Relaxed structures: Pd3P2S8

The amount of In in Pd3P2S8 was varied, by putting it in place of one Pd atom in cells of 39 and 26 atoms. In each cell the atoms and the lattice relaxed.

In substituting for Pd in Pd3P2S8 (P-3m1), 11.1% In, spin-polarized, relaxed in PBE+D3(BJ) (VASP):
39
Lattice="3.4265 -5.9285 -7.3816 -6.7031 -0.0747 -7.2539 3.4833 5.8776 -7.3153" pbc="T T T"
S 0.244 -2.062 -16.273
S 1.974 1.003 -16.068
S -1.695 0.914 -15.961
Pd 3.525 -0.076 -14.658
Pd -1.564 2.853 -14.649
In -1.032 -3.337 -14.095
S 5.08 -1.168 -13.303
S 1.904 -1.116 -13.331
S 0.18 2.05 -13.304
S -1.444 4.786 -13.335
S -3.443 -3.936 -12.996
S -1.734 -0.954 -13.015
P 3.471 -2.066 -12.24
P 0.155 3.894 -12.243
P -3.296 -2.035 -12.083
S 0.339 -4.132 -11.663
S 3.432 1.88 -11.707
S -3.338 1.985 -11.748
S 3.449 -2.036 -10.326
S 0.151 3.91 -10.332
S -3.307 -2.052 -10.16
P 3.42 1.895 -9.794
P -3.363 1.989 -9.82
P 0.141 -3.997 -9.739
S -4.922 0.906 -8.905
S 0.102 -2.127 -8.754
S -1.754 1.045 -8.768
S 1.833 0.979 -8.713
S 3.401 3.74 -8.738
S 1.694 -4.896 -8.624
Pd -1.618 -2.966 -7.378
Pd -3.342 -0.049 -7.414
Pd -1.614 2.939 -7.376
Pd 1.743 -2.975 -7.287
Pd 3.422 -0.019 -7.308
Pd 1.721 2.881 -7.336
S -1.746 -1.06 -6.014
S 1.828 -1.06 -5.951
S 0.023 2.031 -5.949

In substituting for Pd in Pd3P2S8 (P-3m1), 16.7% In, relaxed in PBE+D3(BJ) (VASP):
26
Lattice="6.7548 0.0613 -0.0943 -3.3243 5.8805 0.0943 -0.1998 0.1153 14.7598" pbc="T T T"
In 2.254 2.654 0.516
S -1.634 4.899 1.273
S -0.201 2.095 1.534
S 1.51 5.06 1.534
P -0.079 4.001 2.458
S 3.445 1.967 3.084
S -0.143 4.038 4.381
P 3.265 2.071 5.006
S 1.644 1.164 6.019
S 3.239 3.928 6.019
S 4.841 1.161 6.077
Pd 3.229 0.1 7.408
Pd 1.568 3.05 7.425
Pd 4.954 3.087 7.408
S -0.086 2.17 8.837
S 1.503 4.923 8.837
S -1.672 4.921 8.875
P -0.069 3.995 9.929
S 3.264 2.071 10.237
S -0.034 3.975 11.838
P 3.162 2.13 12.162
S 1.586 1.061 13.053
S 3.3 4.029 13.053
S 4.747 1.215 13.285
Pd 3.121 0.171 14.626
Pd 4.838 3.145 14.626
